Relaxed structures: Ni3Sn

Biaxial strain was applied to Ni3Sn in the (0001) plane. Positive strain is tensile. The atoms and the rest of the lattice relaxed, so that the only stress is the imposed one.

Ni3Sn (P63/mmc), relaxed in vdW-DF3-opt1 (Quantum ESPRESSO):
{"group": "P6_3/mmc", "cell": {"a": 5.243, "c": 4.202}, "sites": [["Ni", "6h", 0.1593, 0.3186, 0.25], ["Sn", "2d", "1/3", "2/3", 0.75]]}

Ni3Sn (P63/mmc), relaxed in optB88-vdW (VASP):
{"group": "P6_3/mmc", "cell": {"a": 5.308, "c": 4.251}, "sites": [["Ni", "6h", 0.1594, 0.3187, 0.25], ["Sn", "2d", "1/3", "2/3", 0.75]]}

Ni3Sn (P63/mmc), -0.8% biaxial strain in the (0001) plane, relaxed in r2SCAN (our DFT code):
{"group": "P6_3/mmc", "cell": {"a": 5.203, "c": 4.233}, "sites": [["Ni", "6h", 0.1599, 0.3198, 0.25], ["Sn", "2d", "1/3", "2/3", 0.75]]}

Ni3Sn (P63/mmc), -0.8% biaxial strain in the (0001) plane, relaxed in PBEsol (our DFT code):
{"group": "P6_3/mmc", "cell": {"a": 5.189, "c": 4.219}, "sites": [["Ni", "6h", 0.1599, 0.3198, 0.25], ["Sn", "2d", "1/3", "2/3", 0.75]]}

Ni3Sn (P63/mmc), -0.8% biaxial strain in the (0001) plane, relaxed in vdW-DF3-opt1 (Quantum ESPRESSO):
{"group": "P6_3/mmc", "cell": {"a": 5.201, "c": 4.228}, "sites": [["Ni", "6h", 0.1597, 0.3195, 0.25], ["Sn", "2d", "1/3", "2/3", 0.75]]}

Ni3Sn (P63/mmc), -0.8% biaxial strain in the (0001) plane, relaxed in optB88-vdW (VASP):
{"group": "P6_3/mmc", "cell": {"a": 5.266, "c": 4.278}, "sites": [["Ni", "6h", 0.1598, 0.3195, 0.25], ["Sn", "2d", "1/3", "2/3", 0.75]]}

Ni3Sn (P63/mmc), -0.8% biaxial strain in the (0001) plane, relaxed in HSE06 (our DFT code):
{"group": "P6_3/mmc", "cell": {"a": 5.186, "c": 4.24}, "sites": [["Ni", "6h", 0.1614, 0.3227, 0.25], ["Sn", "2d", "1/3", "2/3", 0.75]]}

Ni3Sn (P63/mmc), +0.8% biaxial strain in the (0001) plane, relaxed in r2SCAN (our DFT code):
{"group": "P6_3/mmc", "cell": {"a": 5.287, "c": 4.183}, "sites": [["Ni", "6h", 0.1591, 0.3181, 0.25], ["Sn", "2d", "1/3", "2/3", 0.75]]}

Ni3Sn (P63/mmc), +0.8% biaxial strain in the (0001) plane, relaxed in PBEsol (our DFT code):
{"group": "P6_3/mmc", "cell": {"a": 5.273, "c": 4.169}, "sites": [["Ni", "6h", 0.1591, 0.3182, 0.25], ["Sn", "2d", "1/3", "2/3", 0.75]]}

Ni3Sn (P63/mmc), +0.8% biaxial strain in the (0001) plane, relaxed in vdW-DF3-opt1 (Quantum ESPRESSO):
{"group": "P6_3/mmc", "cell": {"a": 5.285, "c": 4.176}, "sites": [["Ni", "6h", 0.1589, 0.3178, 0.25], ["Sn", "2d", "1/3", "2/3", 0.75]]}

Ni3Sn (P63/mmc), +0.8% biaxial strain in the (0001) plane, relaxed in optB88-vdW (VASP):
{"group": "P6_3/mmc", "cell": {"a": 5.351, "c": 4.225}, "sites": [["Ni", "6h", 0.159, 0.3179, 0.25], ["Sn", "2d", "1/3", "2/3", 0.75]]}

Ni3Sn (P63/mmc), +0.8% biaxial strain in the (0001) plane, relaxed in HSE06 (our DFT code):
{"group": "P6_3/mmc", "cell": {"a": 5.27, "c": 4.192}, "sites": [["Ni", "6h", 0.1608, 0.3217, 0.25], ["Sn", "2d", "1/3", "2/3", 0.75]]}

Ni3Sn (P63/mmc), +1.6% biaxial strain in the (0001) plane, relaxed in r2SCAN (our DFT code):
{"group": "P6_3/mmc", "cell": {"a": 5.329, "c": 4.159}, "sites": [["Ni", "6h", 0.1586, 0.3173, 0.25], ["Sn", "2d", "1/3", "2/3", 0.75]]}

Ni3Sn (P63/mmc), +1.6% biaxial strain in the (0001) plane, relaxed in PBEsol (our DFT code):
{"group": "P6_3/mmc", "cell": {"a": 5.314, "c": 4.144}, "sites": [["Ni", "6h", 0.1587, 0.3174, 0.25], ["Sn", "2d", "1/3", "2/3", 0.75]]}

Ni3Sn (P63/mmc), +1.6% biaxial strain in the (0001) plane, relaxed in vdW-DF3-opt1 (Quantum ESPRESSO):
{"group": "P6_3/mmc", "cell": {"a": 5.327, "c": 4.151}, "sites": [["Ni", "6h", 0.1584, 0.3169, 0.25], ["Sn", "2d", "1/3", "2/3", 0.75]]}

Ni3Sn (P63/mmc), +1.6% biaxial strain in the (0001) plane, relaxed in optB88-vdW (VASP):
{"group": "P6_3/mmc", "cell": {"a": 5.393, "c": 4.199}, "sites": [["Ni", "6h", 0.1585, 0.317, 0.25], ["Sn", "2d", "1/3", "2/3", 0.75]]}

Ni3Sn (P63/mmc), +1.6% biaxial strain in the (0001) plane, relaxed in HSE06 (our DFT code):
{"group": "P6_3/mmc", "cell": {"a": 5.312, "c": 4.168}, "sites": [["Ni", "6h", 0.1606, 0.3212, 0.25], ["Sn", "2d", "1/3", "2/3", 0.75]]}

Ni3Sn (P63/mmc), +1.6% biaxial strain in the (0001) plane, relaxed in LDA (CP2K):
{"group": "P6_3/mmc", "cell": {"a": 5.272, "c": 4.084}, "sites": [["Ni", "6h", 0.1575, 0.3151, 0.25], ["Sn", "2d", "1/3", "2/3", 0.75]]}

Ni3Sn (P63/mmc), +1.6% biaxial strain in the (0001) plane, other dimensions held, relaxed in r2SCAN (our DFT code):
{"group": "P6_3/mmc", "cell": {"a": 5.329, "c": 4.208}, "sites": [["Ni", "6h", 0.1588, 0.3175, 0.25], ["Sn", "2d", "1/3", "2/3", 0.75]]}

Ni3Sn (P63/mmc), +1.6% biaxial strain in the (0001) plane, other dimensions held, relaxed in PBEsol (our DFT code):
{"group": "P6_3/mmc", "cell": {"a": 5.314, "c": 4.193}, "sites": [["Ni", "6h", 0.1588, 0.3176, 0.25], ["Sn", "2d", "1/3", "2/3", 0.75]]}

Ni3Sn (P63/mmc), +1.6% biaxial strain in the (0001) plane, other dimensions held, relaxed in vdW-DF3-opt1 (Quantum ESPRESSO):
{"group": "P6_3/mmc", "cell": {"a": 5.327, "c": 4.202}, "sites": [["Ni", "6h", 0.1586, 0.3172, 0.25], ["Sn", "2d", "1/3", "2/3", 0.75]]}

Ni3Sn (P63/mmc), +1.6% biaxial strain in the (0001) plane, other dimensions held, relaxed in optB88-vdW (VASP):
{"group": "P6_3/mmc", "cell": {"a": 5.393, "c": 4.251}, "sites": [["Ni", "6h", 0.1586, 0.3173, 0.25], ["Sn", "2d", "1/3", "2/3", 0.75]]}

Ni3Sn (P63/mmc), +1.6% biaxial strain in the (0001) plane, other dimensions held, relaxed in HSE06 (our DFT code):
{"group": "P6_3/mmc", "cell": {"a": 5.312, "c": 4.216}, "sites": [["Ni", "6h", 0.1608, 0.3215, 0.25], ["Sn", "2d", "1/3", "2/3", 0.75]]}
